Relaxed structures: Li2Al2Se3Te

In Li2Al2Se3Te, a fraction x of the Li atoms was replaced by Ag. Every composition used one cell of 8 atoms with 2 of these sites, and the atoms and the lattice relaxed.

Li2Al2Se3Te (C2), relaxed in AM05 (Quantum ESPRESSO):
{"group": "C2", "cell": {"a": 12.401, "b": 5.961, "c": 6.086, "beta": 117.8}, "sites": [["Al", "4c", 0.1281, 0.5232, 0.3873], ["Li", "4c", 0.1368, 0.9937, 0.8695], ["Se", "2b", 0, 0.7469, 0.5], ["Se", "4c", 0.2495, 0.269, 0.72], ["Te", "2a", 0, 0.2738, 0]]}

LiAgAl2Se3Te (P1), relaxed in AM05 (Quantum ESPRESSO):
8
Lattice="6.2976 -3.006 -0.163 6.2703 2.9481 -0.1461 -2.6755 0.0277 5.4581" pbc="T T T"
Te 6.227 -1.364 -0.135
Li 10.476 -0.121 0.442
Se 2.445 -1.405 1.453
Al 6.871 0.116 1.918
Se 4.957 1.434 2.557
Al 3.048 0.123 3.223
Se 7.559 -1.387 3.683
Ag -0.664 0.045 4.719
